Relaxed structures: MnSe

In MnSe, every Se atom was replaced by S or Te. Each began in the structure of MnSe, and the atoms and the lattice relaxed within its symmetry.

MnS (R-3m), held on the lattice of MnSe, spin-polarized, relaxed in PBE (VASP):
{"group": "R-3m", "cell": {"a": 3.823, "c": 9.326}, "sites": [["Mn", "3a", 0, 0, 0], ["S", "3b", 0, 0, 0.5]]}
